Relaxed structures: MgCrRh2

In MgCrRh2, every Mg atom was replaced by Ca, Ag or Cd. Each began in the structure of MgCrRh2, and the atoms and the lattice relaxed within its symmetry.

MgCrRh2 (P4/mmm), spin-polarized, relaxed in PBEsol (our DFT code):
{"group": "P4/mmm", "cell": {"a": 2.956, "c": 6.352}, "sites": [["Cr", "1b", 0, 0, 0.5], ["Mg", "1a", 0, 0, 0], ["Rh", "2h", 0.5, 0.5, 0.2717]]}

MgCrRh2 (P4/mmm), spin-polarized, relaxed in AM05 (Quantum ESPRESSO):
{"group": "P4/mmm", "cell": {"a": 2.945, "c": 6.387}, "sites": [["Cr", "1b", 0, 0, 0.5], ["Mg", "1a", 0, 0, 0], ["Rh", "2h", 0.5, 0.5, 0.2721]]}

MgCrRh2 (P4/mmm), spin-polarized, relaxed in r2SCAN-L (VASP):
{"group": "P4/mmm", "cell": {"a": 3.039, "c": 6.178}, "sites": [["Cr", "1b", 0, 0, 0.5], ["Mg", "1a", 0, 0, 0], ["Rh", "2h", 0.5, 0.5, 0.2677]]}

MgCrRh2 (P4/mmm), spin-polarized, relaxed in HSE06 (our DFT code):
{"group": "P4/mmm", "cell": {"a": 3.059, "c": 6.117}, "sites": [["Cr", "1b", 0, 0, 0.5], ["Mg", "1a", 0, 0, 0], ["Rh", "2h", 0.5, 0.5, 0.261]]}

CaCrRh2 (P4/mmm), spin-polarized, relaxed in r2SCAN-L (VASP):
{"group": "P4/mmm", "cell": {"a": 3.046, "c": 7.153}, "sites": [["Ca", "1a", 0, 0, 0], ["Cr", "1b", 0, 0, 0.5], ["Rh", "2h", 0.5, 0.5, 0.2994]]}

AgCrRh2 (P4/mmm), relaxed in PBEsol (our DFT code):
{"group": "P4/mmm", "cell": {"a": 2.691, "c": 7.592}, "sites": [["Ag", "1a", 0, 0, 0], ["Cr", "1b", 0, 0, 0.5], ["Rh", "2h", 0.5, 0.5, 0.2807]]}

AgCrRh2 (P4/mmm), relaxed in r2SCAN-L (VASP):
{"group": "P4/mmm", "cell": {"a": 2.723, "c": 7.714}, "sites": [["Ag", "1a", 0, 0, 0], ["Cr", "1b", 0, 0, 0.5], ["Rh", "2h", 0.5, 0.5, 0.2835]]}

CdCrRh2 (P4/mmm), relaxed in PBEsol (our DFT code):
{"group": "P4/mmm", "cell": {"a": 2.76, "c": 7.425}, "sites": [["Cd", "1a", 0, 0, 0], ["Cr", "1b", 0, 0, 0.5], ["Rh", "2h", 0.5, 0.5, 0.2828]]}

CdCrRh2 (P4/mmm), relaxed in AM05 (Quantum ESPRESSO):
{"group": "P4/mmm", "cell": {"a": 2.759, "c": 7.422}, "sites": [["Cd", "1a", 0, 0, 0], ["Cr", "1b", 0, 0, 0.5], ["Rh", "2h", 0.5, 0.5, 0.2832]]}

CdCrRh2 (P4/mmm), relaxed in r2SCAN-L (VASP):
{"group": "P4/mmm", "cell": {"a": 2.797, "c": 7.505}, "sites": [["Cd", "1a", 0, 0, 0], ["Cr", "1b", 0, 0, 0.5], ["Rh", "2h", 0.5, 0.5, 0.2851]]}

CdCrRh2 (P4/mmm), relaxed in HSE06 (our DFT code) (doubtful: a missing or small moment may come from starting with too little spin, or none):
{"group": "P4/mmm", "cell": {"a": 2.762, "c": 7.463}, "sites": [["Cd", "1a", 0, 0, 0], ["Cr", "1b", 0, 0, 0.5], ["Rh", "2h", 0.5, 0.5, 0.2844]]}

AgCrRh2 (P4/mmm), held on the lattice of MgCrRh2, spin-polarized, relaxed in r2SCAN (our DFT code):
{"group": "P4/mmm", "cell": {"a": 3.033, "c": 6.16}, "sites": [["Ag", "1a", 0, 0, 0], ["Cr", "1b", 0, 0, 0.5], ["Rh", "2h", 0.5, 0.5, 0.2785]]}

AgCrRh2 (P4/mmm), held on the lattice of MgCrRh2, spin-polarized, relaxed in PBEsol (our DFT code):
{"group": "P4/mmm", "cell": {"a": 2.956, "c": 6.351}, "sites": [["Ag", "1a", 0, 0, 0], ["Cr", "1b", 0, 0, 0.5], ["Rh", "2h", 0.5, 0.5, 0.284]]}

AgCrRh2 (P4/mmm), held on the lattice of MgCrRh2, spin-polarized, relaxed in r2SCAN-L (VASP):
{"group": "P4/mmm", "cell": {"a": 3.039, "c": 6.179}, "sites": [["Ag", "1a", 0, 0, 0], ["Cr", "1b", 0, 0, 0.5], ["Rh", "2h", 0.5, 0.5, 0.2808]]}
